Computed properties of TiIrCdAl (F-43m)

This crystal was built from TiIrZnAl (F-43m) by replacing Zn by Cd.

How was it computed?
r2SCAN: meta-GGA DFT (VASP), gave the structure
G0W0@r2SCAN: many-body GW (VASP), at the r2SCAN geometry

Computing times, on virtual CPUs of a shared Intel Xeon server
Method | k-points | One run
r2SCAN (VASP) | 10×10×10 | not given
SCAN (VASP) | 10×10×10 | not given
CAM-B3LYP (VASP) | 6×6×6 | not given
HSE06 (VASP) | 6×6×6 | not given
G0W0@r2SCAN (VASP) | 6×6×6 | not given
evGW@r2SCAN (VASP) | 4×4×4 | not given
PBEsol+DMFT (w2dynamics) | 16×16×16 | 4.3 min on 8 CPUs
One run is the wall time to compute the 4-atom cell from scratch, at fixed geometry with those k-points, plus any analysis of its bands, orbitals and charges, which differs between methods. DMFT's k-points and times are for primitive cells, which can have fewer atoms, and one run covers its bands and all the iterations of its loop.

The G0W0@r2SCAN gap is rough, as its basis and k-mesh aren't fully converged. Spin-orbit coupling is left out of the gap, though the crystal holds Ir. A mobility here is the drift mobility that phonons alone allow, with no impurities, defects or alloy disorder; a Hall mobility can be 0.6 to 2 times that. It is from the Boltzmann equation at the r2SCAN geometry, with bands fitted to a separate HSE06 run and spin–orbit coupling added. The phonons and couplings are PBEsol's, as the program for them takes no meta-GGA. The phonons are adjusted to match the speeds of sound and zone-centre vibrations of r2SCAN (VASP), and PBEsol's permittivity is lowered by a rule tuned to measured ones. In tests with r2SCAN the mobility was 0.7 to 1.2 times the highest measured one for the purest crystals (Si, Ge, GaAs and InP). Across 33 crystals this ratio was typically 1.3, as it was with PBEsol, and between 0.8 and 5 in four cases out of five. A change of under about 10% can be numerical.

Where are the atoms?
The crystal is cubic, F-43m (No. 216), with a = 6.314 Å. Its sites are Al 4b (0, 0, 1/2); Ti 4a (0, 0, 0); Cd 4d (1/4, 1/4, 3/4); Ir 4c (1/4, 1/4, 1/4).

What does the calculation predict?
Property | Method and value
Band gap (eV) | r2SCAN gives 0.42, G0W0@r2SCAN gives 0.61
Formation energy (eV/atom) | r2SCAN gives −0.518
Volume per atom (Å³) | r2SCAN gives 15.73
Electron mobility at 300 K (mean over directions), in cm²/(V s) | r2SCAN gives 20.3

In r2SCAN the gap is indirect; the valence edge is mainly Ti d and Ir d; the conduction edge is mainly Ir d. evGW@r2SCAN tends to overestimate gaps. The self-consistent evGW@r2SCAN in the program VASP gives a band gap of 0.64 eV. CAM-B3LYP typically makes a semiconductor's gap 2.5 eV too wide. The hybrid CAM-B3LYP in the program VASP disagrees on the band gap, giving 2.74 eV. BLYP in the program VASP disagrees on the band gap, giving 0.17 eV. Dynamical mean-field theory (PBEsol+DMFT in w2dynamics; U = 3.7 eV and J = 0.57 eV on Ti d) describes the paramagnet at 600 K. Such results depend on U and J, and a gap is typically 0.6 eV off. The paramagnet is an insulator, whose states are 53% Ti d just below the gap and 58% just above. It has a gap of about 0.3 eV and no large unscreened d moment.

What is known of its stability?
At 0 K, r2SCAN finds no imaginary vibration at the zone centre.